Computed properties of Ru2Ni7PtPd2 (I4mm)

This crystal was built from RuPt4Pd (P4/mmm) by replacing 87.5% of the Pt by Ni in an ordered pattern.

We optimised the atoms and lattice with plane-wave PBEsol, keeping the symmetry. For comparison we relaxed it with the machine-learned potential PET-OMat-S.

Computing times, on virtual CPUs of a shared AMD EPYC server
Method | k-points | One run
PBEsol | 7×7×7 | 95 s on 2 CPUs
PET-OMat-S | n/a | under 1 s on 1 CPU
One run is the wall time to compute the 12-atom cell from scratch, at fixed geometry with those k-points, plus any analysis of its bands, orbitals and charges, which differs between methods.

Bulk Ru2Ni7PtPd2 was computed with parallel spins. At its relaxed geometry under PBEsol, one antiparallel start ends within 15 meV per magnetic atom, so the true order is left open.

Property | PBEsol | PET-OMat-S
Formation energy (eV/atom) | 0.055 | 0.052
Spin moment per atom (μB) | 0.23 | n/a
Volume per atom (Å³) | 12.03 | 12.51
Bulk modulus (GPa) | 243 | 206

It has no band gap in PBEsol, and the states at the Fermi level are mainly Ni d. The hybrid HSE06 in a DFT program has no result, as its electronic state failed the program's own checks. The hybrid HSE12 in a DFT program has no result, as its electronic state failed the program's own checks.

At 0 K, PBEsol finds no imaginary vibration at the zone centre. In PBEsol it is unstable against its elements.

The crystal is tetragonal (I4mm). Its primitive cell in POSCAR format:
Ru2Ni7PtPd2
1.0
-2.5995 2.5995 0
-2.5995 -2.5995 0
2.5995 0 10.6818
Ru Pd Ni Pt
2 2 7 1
Direct
0.9948 0.9948 0.9896
0.4948 0.4948 0.9896
0.2528 0.7528 0.5056
0.7527 0.2527 0.5053
0.1663 0.1663 0.3326
0.6663 0.6663 0.3326
0.3387 0.3387 0.6773
0.8387 0.8387 0.6773
0.0818 0.5818 0.1635
0.414 0.914 0.8279
0.9145 0.4145 0.8291
0.5847 0.0847 0.1694